Relaxed structures: In4NP2Sb

In In4NP2Sb, one P atom in 8 was replaced by Ge or As. All runs used one cell of 32 atoms, in which the atoms and the lattice relaxed.

In4NP2Sb (P-4m2), relaxed in PBE (VASP):
{"group": "P-4m2", "cell": {"a": 4.184, "c": 11.661}, "sites": [["In", "2g", 0, 0.5, 0.0862], ["In", "2g", 0, 0.5, 0.658], ["N", "1a", 0, 0, 0], ["P", "2f", 0.5, 0.5, 0.2146], ["Sb", "1d", 0, 0, 0.5]]}

Ge substituting for P in In4NP2Sb (P-4m2), 1 in 8, relaxed in PBE (VASP):
32
Lattice="0 8.4305 0 -8.2119 0 0 4.1059 4.2153 11.8883" pbc="T T T"
In -4.104 2.108 0.992
In -0.002 2.108 0.992
In -4.098 6.323 1.013
In -0.008 6.323 1.013
Ge -6.159 2.108 2.579
P -2.053 2.108 2.569
P -6.159 6.323 2.564
P -2.053 6.323 2.583
In -6.159 4.244 4.032
In -2.053 4.207 4.03
In -6.159 8.402 4.032
In -2.053 8.438 4.03
Sb -4.106 4.248 5.989
Sb 0 4.248 5.989
Sb -4.106 8.398 5.989
Sb 0 8.398 5.989
In -4.091 10.538 7.796
In -0.015 10.538 7.796
In -4.087 6.323 7.875
In -0.019 6.323 7.875
P -2.053 10.538 9.336
P 2.053 10.538 9.281
P -2.053 6.323 9.409
P 2.053 6.323 9.371
In 2.053 4.177 10.821
In 2.053 8.469 10.821
In -2.053 4.196 10.871
In -2.053 8.45 10.871
N 0.026 8.472 11.87
N 4.08 8.472 11.87
N 0.026 12.605 11.87
N 4.08 12.605 11.87

As substituting for P in In4NP2Sb (P-4m2), 1 in 8, relaxed in PBE (VASP):
32
Lattice="0 8.3919 0 -8.3858 0 0 4.1929 4.196 11.6869" pbc="T T T"
In -4.161 2.098 0.971
In -0.032 2.098 0.971
In -4.185 6.294 1.003
In -0.008 6.294 1.003
As -6.289 2.098 2.53
P -2.096 2.098 2.505
P -6.289 6.294 2.497
P -2.096 6.294 2.509
In -2.096 4.195 3.988
In -6.289 4.259 4.049
In -6.289 8.329 4.049
In -2.096 8.393 3.988
Sb -4.173 4.208 5.858
Sb -0.02 4.208 5.858
Sb -4.173 8.38 5.858
Sb -0.02 8.38 5.858
In -4.18 6.294 7.711
In -0.013 6.294 7.711
In -4.188 10.49 7.681
In -0.005 10.49 7.681
P -2.096 6.294 9.208
P 2.096 6.294 9.18
P -2.096 10.49 9.176
P 2.096 10.49 9.152
In -2.096 4.188 10.684
In 2.096 4.182 10.658
In -2.096 8.4 10.684
In 2.096 8.406 10.658
N 0.011 8.403 11.671
N 4.182 8.403 11.671
N 0.011 12.576 11.671
N 4.182 12.576 11.671
